Relaxed structures: Mn3Pt2Ni5

Films of Mn3Pt2Ni5 with (110) faces were cut to different thicknesses. Each has the bulk's composition, and bare surfaces. Indices refer to the conventional cell of the ordered crystal (Pmmm). On the tetragonal axes of the simpler crystal in which Mn and Pt aren't told apart, (110) is of the type {101}. The in-plane lattice was held at the bulk's, and all atoms relaxed.

Mn3Pt2Ni5 (Pmmm), spin-polarized, relaxed in PBEsol:
{"group": "Pmmm", "cell": {"a": 2.668, "b": 3.397, "c": 13.312}, "sites": [["Mn", "1c", 0, 0, 0.5], ["Mn", "2q", 0, 0, 0.3012], ["Ni", "1f", 0.5, 0.5, 0], ["Ni", "2t", 0.5, 0.5, 0.2128], ["Ni", "2t", 0.5, 0.5, 0.4022], ["Pt", "2q", 0, 0, 0.1058]]}

The (110) surface of Mn3Pt2Ni5 (Pmmm), 4.2 Å film, spin-polarized, relaxed in r2SCAN:
20
Lattice="13.8077 0 0 0 4.3098 0 0 0 15.1003" pbc="T T F"
Pt 1.351 2.703 6.428
Pt 12.457 2.703 6.428
Mn 4.048 2.76 6.382
Mn 9.76 2.76 6.382
Ni 0 0.533 6.462
Mn 6.904 2.816 6.454
Ni 2.707 0.561 6.607
Ni 11.1 0.561 6.607
Ni 5.456 0.669 6.708
Ni 8.351 0.669 6.708
Ni 5.456 2.984 8.392
Ni 8.351 2.984 8.392
Ni 2.707 3.092 8.493
Ni 11.1 3.092 8.493
Mn 6.904 0.836 8.647
Ni 0 3.119 8.638
Pt 1.351 0.949 8.672
Mn 4.048 0.892 8.718
Mn 9.76 0.892 8.718
Pt 12.457 0.949 8.672

The (110) surface of Mn3Pt2Ni5 (Pmmm), 4.2 Å film, spin-polarized, relaxed in PBEsol:
20
Lattice="13.3123 0 0 0 4.3195 0 0 0 15.1003" pbc="T T F"
Pt 1.344 2.63 6.44
Pt 11.968 2.63 6.44
Mn 3.906 2.704 6.411
Mn 9.407 2.704 6.411
Ni 0 0.434 6.522
Mn 6.656 2.783 6.478
Ni 2.69 0.492 6.597
Ni 10.623 0.492 6.597
Ni 5.281 0.632 6.688
Ni 8.032 0.632 6.688
Ni 5.281 3.029 8.412
Ni 8.032 3.029 8.412
Ni 2.69 3.168 8.504
Ni 10.623 3.168 8.504
Mn 6.656 0.877 8.622
Ni 0 3.226 8.579
Pt 1.344 1.031 8.66
Mn 3.906 0.956 8.689
Mn 9.407 0.956 8.689
Pt 11.968 1.031 8.66

The (110) surface of Mn3Pt2Ni5 (Pmmm), 6.3 Å film, spin-polarized, relaxed in r2SCAN:
30
Lattice="13.8077 0 0 0 4.3098 0 0 0 17.2005" pbc="T T F"
Ni 0 0.664 6.409
Mn 4.089 2.919 6.436
Mn 9.719 2.919 6.436
Ni 2.702 0.685 6.495
Ni 11.105 0.685 6.495
Pt 1.37 2.833 6.459
Pt 12.437 2.833 6.459
Mn 6.904 2.981 6.515
Ni 5.486 0.78 6.64
Ni 8.322 0.78 6.64
Pt 1.379 0.998 8.6
Mn 4.084 0.998 8.6
Mn 6.904 0.998 8.6
Mn 9.723 0.998 8.6
Pt 12.429 0.998 8.6
Ni 0 3.153 8.6
Ni 2.761 3.153 8.6
Ni 5.477 3.153 8.6
Ni 8.33 3.153 8.6
Ni 11.046 3.153 8.6
Ni 5.486 1.217 10.56
Ni 8.322 1.217 10.56
Ni 2.702 1.312 10.706
Ni 11.105 1.312 10.706
Mn 6.904 3.326 10.686
Pt 1.37 3.473 10.741
Pt 12.437 3.473 10.741
Ni 0 1.332 10.791
Mn 4.089 3.387 10.764
Mn 9.719 3.387 10.764

The (110) surface of Mn3Pt2Ni5 (Pmmm), 6.3 Å film, spin-polarized, relaxed in PBEsol:
30
Lattice="13.3123 0 0 0 4.3195 0 0 0 17.2005" pbc="T T F"
Mn 3.927 2.733 6.441
Mn 9.386 2.733 6.441
Ni 0 0.468 6.489
Ni 2.719 0.502 6.54
Ni 10.593 0.502 6.54
Pt 1.366 2.657 6.468
Pt 11.946 2.657 6.468
Mn 6.656 2.827 6.537
Ni 5.308 0.622 6.654
Ni 8.004 0.622 6.654
Pt 1.374 1 8.6
Mn 3.948 1 8.6
Mn 6.656 1 8.6
Mn 9.365 1 8.6
Pt 11.939 1 8.6
Ni 0 3.16 8.6
Ni 2.785 3.16 8.6
Ni 5.308 3.16 8.6
Ni 8.004 3.16 8.6
Ni 10.528 3.16 8.6
Ni 5.308 1.379 10.547
Ni 8.004 1.379 10.547
Ni 0 1.533 10.711
Ni 2.719 1.499 10.66
Ni 10.593 1.499 10.66
Mn 6.656 3.493 10.663
Pt 1.366 3.663 10.732
Pt 11.946 3.663 10.732
Mn 3.927 3.587 10.76
Mn 9.386 3.587 10.76

The (110) surface of Mn3Pt2Ni5 (Pmmm), 8.4 Å film, spin-polarized, relaxed in r2SCAN:
40
Lattice="13.8077 0 0 0 4.3098 0 0 0 19.3008" pbc="T T F"
Mn 4.101 2.971 6.333
Mn 9.707 2.971 6.333
Pt 1.366 2.86 6.366
Pt 12.442 2.86 6.366
Ni 0 0.703 6.486
Mn 6.904 3.051 6.489
Ni 2.718 0.73 6.557
Ni 11.09 0.73 6.557
Ni 5.503 0.851 6.675
Ni 8.305 0.851 6.675
Ni 2.805 3.341 8.405
Ni 11.002 3.341 8.405
Ni 0 3.342 8.455
Mn 4.083 1.168 8.641
Mn 6.904 1.152 8.649
Mn 9.725 1.168 8.641
Ni 5.485 3.279 8.555
Ni 8.323 3.279 8.555
Pt 1.414 1.191 8.722
Pt 12.393 1.191 8.722
Pt 1.414 3.459 10.579
Pt 12.393 3.459 10.579
Ni 5.485 1.371 10.746
Ni 8.323 1.371 10.746
Mn 4.083 3.483 10.66
Mn 6.904 3.499 10.652
Mn 9.725 3.483 10.66
Ni 0 1.308 10.846
Ni 2.805 1.309 10.896
Ni 11.002 1.309 10.896
Ni 5.503 3.8 12.626
Ni 8.305 3.8 12.626
Ni 2.718 3.92 12.743
Ni 11.09 3.92 12.743
Mn 6.904 1.599 12.812
Ni 0 3.948 12.815
Pt 1.366 1.79 12.934
Pt 12.442 1.79 12.934
Mn 4.101 1.68 12.968
Mn 9.707 1.68 12.968

The (110) surface of Mn3Pt2Ni5 (Pmmm), 8.4 Å film, spin-polarized, relaxed in PBEsol:
40
Lattice="13.3123 0 0 0 4.3195 0 0 0 19.3008" pbc="T T F"
Mn 3.938 2.707 6.39
Mn 9.374 2.707 6.39
Ni 0 0.457 6.522
Pt 1.365 2.642 6.451
Pt 11.947 2.642 6.451
Mn 6.656 2.788 6.494
Ni 2.736 0.494 6.575
Ni 10.577 0.494 6.575
Ni 5.319 0.6 6.686
Ni 7.994 0.6 6.686
Ni 2.808 3.2 8.521
Ni 10.505 3.2 8.521
Pt 1.393 1.042 8.64
Pt 11.919 1.042 8.64
Mn 3.968 1.057 8.637
Mn 9.344 1.057 8.637
Ni 0 3.199 8.56
Ni 5.328 3.154 8.561
Ni 7.984 3.154 8.561
Mn 6.656 1.047 8.65
Ni 0 1.462 10.74
Ni 5.328 1.507 10.74
Ni 7.984 1.507 10.74
Pt 1.393 3.619 10.66
Mn 3.968 3.604 10.664
Mn 6.656 3.614 10.65
Mn 9.344 3.604 10.664
Pt 11.919 3.619 10.66
Ni 2.808 1.461 10.78
Ni 10.505 1.461 10.78
Ni 5.319 4.061 12.615
Ni 7.994 4.061 12.615
Ni 2.736 4.167 12.725
Ni 10.577 4.167 12.725
Mn 6.656 1.872 12.806
Pt 1.365 2.019 12.85
Pt 11.947 2.019 12.85
Ni 0 4.204 12.779
Mn 3.938 1.954 12.911
Mn 9.374 1.954 12.911
